Relaxed structures: Ba5P4

In Ba5P4, one P atom in 16 (next to 1 P) was replaced by Si, Ge or Te. All runs used one cell of 36 atoms, in which the atoms and the lattice relaxed.

Si substituting for P (next to 1 P) in Ba5P4 (Cmce), 1 in 16, spin-polarized, relaxed in r2SCAN:
36
Lattice="-8.37 -4.197 -0.015 -0.0012 8.366 -8.4544 -0.0001 -8.4241 -8.5119" pbc="T T T"
Ba -8.368 -4.271 -16.955
Ba -5.902 -2.83 -14.114
Ba -2.45 1.365 -14.109
P -8.37 -5.036 -13.534
P -3.302 -4.218 -12.731
Ba -0.016 -4.208 -12.743
P -5.076 -0.039 -12.732
P -8.369 -3.407 -11.918
Ba -5.914 -5.632 -11.355
Ba -2.475 -1.43 -11.35
Ba -5.926 -9.831 -9.884
Ba -2.469 -5.635 -9.882
Ba -5.923 -1.455 -9.88
Ba -2.425 2.745 -9.853
P -0.001 -3.415 -9.304
P -8.37 0.782 -9.291
P -3.284 -8.435 -8.505
P -5.093 -4.239 -8.493
P -3.308 -0.044 -8.484
P -5.056 4.154 -8.465
Ba -0.004 -0.051 -8.413
P 0 -5.05 -7.688
P -0.002 3.343 -7.66
Ba -5.883 -7.046 -7.151
Ba -2.464 -2.85 -7.151
Ba -5.916 1.362 -7.127
Ba -2.478 5.562 -7.098
Ba -5.833 -2.794 -5.65
Ba -2.556 1.409 -5.628
P -0.002 -0.819 -5.057
Ba -8.356 -8.343 -4.279
P -3.247 -4.213 -4.268
P -5.119 0.002 -4.24
Si -0.002 0.79 -3.431
Ba -5.811 -5.619 -2.879
Ba -2.547 -1.424 -2.857

Si substituting for P (next to 1 P) in Ba5P4 (Cmce), 1 in 16, spin-polarized, relaxed in PBEsol (doubtful):
36
Lattice="-8.2202 -4.126 -0.0125 -0.0027 8.2322 -8.3109 -0.0004 -8.2763 -8.3545" pbc="T T T"
Ba -5.807 -2.76 -13.886
Ba -2.406 1.36 -13.876
P -0.002 -0.827 -13.288
P -3.271 -4.134 -12.503
Ba -0.012 -4.146 -12.505
P -4.966 -0.035 -12.507
P -8.221 -3.337 -11.704
Ba -5.817 -5.542 -11.135
Ba -2.419 -1.416 -11.128
Ba -5.825 -9.671 -9.722
Ba -2.412 -5.548 -9.722
Ba -5.827 -1.432 -9.72
Ba -2.383 2.702 -9.698
P -0.004 -3.34 -9.147
P -8.218 0.787 -9.139
P -3.25 -8.286 -8.344
P -4.985 -4.16 -8.343
P -3.271 -0.035 -8.339
Ba -0.008 -0.046 -8.258
Ba -8.216 4.1 -8.318
P -4.939 4.093 -8.314
P -0.002 -4.967 -7.541
P -0.001 3.287 -7.521
Ba -5.798 -6.903 -7
Ba -2.418 -2.781 -7
Ba -5.813 1.359 -6.978
Ba -2.415 5.492 -6.956
Ba -5.759 -2.73 -5.557
Ba -2.472 1.407 -5.547
P -0.001 -0.823 -4.984
Ba -8.211 -8.196 -4.21
P -3.218 -4.145 -4.189
P -4.993 0.01 -4.163
Si -0.002 0.806 -3.348
Ba -5.747 -5.538 -2.799
Ba -2.468 -1.41 -2.787

Ge substituting for P (next to 1 P) in Ba5P4 (Cmce), 1 in 16, spin-polarized, relaxed in r2SCAN:
36
Lattice="-8.3711 -4.199 -0.0166 -0.0014 8.3673 -8.4559 -0.0001 -8.4312 -8.5192" pbc="T T T"
Ba -8.369 -4.282 -16.946
Ba -5.899 -2.837 -14.121
Ba -2.455 1.359 -14.114
P -8.371 -5.043 -13.542
Ba -0.015 -4.198 -12.759
P -3.3 -4.225 -12.74
P -5.077 -0.047 -12.738
P -8.369 -3.414 -11.927
Ba -5.912 -5.639 -11.364
Ba -2.476 -1.436 -11.355
Ba -5.921 -9.834 -9.889
Ba -2.472 -5.636 -9.884
Ba -5.925 -1.46 -9.887
Ba -2.427 2.744 -9.86
P 0 -3.42 -9.312
P -0.001 4.978 -9.281
P -3.283 -8.442 -8.512
P -5.093 -4.241 -8.501
P -3.31 -0.046 -8.492
P -5.058 4.152 -8.468
Ba -0.004 -0.053 -8.418
P -8.37 -9.254 -7.714
P -0.003 3.343 -7.665
Ba -5.889 -7.048 -7.154
Ba -2.459 -2.849 -7.153
Ba -5.913 1.354 -7.135
Ba -2.482 5.558 -7.104
Ba -5.835 -2.801 -5.657
Ba -2.554 1.407 -5.633
P -0.003 -0.846 -5.085
Ba -8.358 -8.351 -4.288
P -3.251 -4.221 -4.273
P -5.12 -0.001 -4.245
Ge -0.002 0.826 -3.394
Ba -5.817 -5.63 -2.882
Ba -2.545 -1.431 -2.861

Ge substituting for P (next to 1 P) in Ba5P4 (Cmce), 1 in 16, spin-polarized, relaxed in PBEsol (doubtful):
36
Lattice="-8.2174 -4.1288 -0.0113 -0.0029 8.2406 -8.3176 -0.0005 -8.2794 -8.356" pbc="T T T"
Ba -8.215 -4.179 -16.658
Ba -5.805 -2.757 -13.892
Ba -2.41 1.363 -13.882
P -8.219 -4.95 -13.304
P -3.27 -4.133 -12.51
Ba -0.01 -4.125 -12.516
P -4.962 -0.036 -12.513
P -8.218 -3.337 -11.709
Ba -5.811 -5.544 -11.14
Ba -2.419 -1.416 -11.132
Ba -5.818 -9.673 -9.723
Ba -2.413 -5.547 -9.721
Ba -5.827 -1.431 -9.726
Ba -2.385 2.706 -9.707
P -0.003 -3.34 -9.151
P -8.216 0.789 -9.145
P -4.981 -4.158 -8.351
P -3.25 -8.289 -8.344
P -3.273 -0.031 -8.349
Ba -0.008 -0.042 -8.269
P -4.938 4.097 -8.318
P -0.002 -4.967 -7.546
P -0.003 3.293 -7.527
Ba -5.805 -6.896 -6.994
Ba -2.41 -2.771 -6.994
Ba -5.807 1.359 -6.984
Ba -2.417 5.496 -6.963
Ba -5.761 -2.731 -5.565
Ba -2.463 1.411 -5.557
P -0.002 -0.854 -5.017
Ba -8.211 -8.208 -4.211
P -3.226 -4.153 -4.19
P -4.985 0.01 -4.168
Ge -0.003 0.842 -3.314
Ba -5.756 -5.551 -2.796
Ba -2.461 -1.418 -2.787
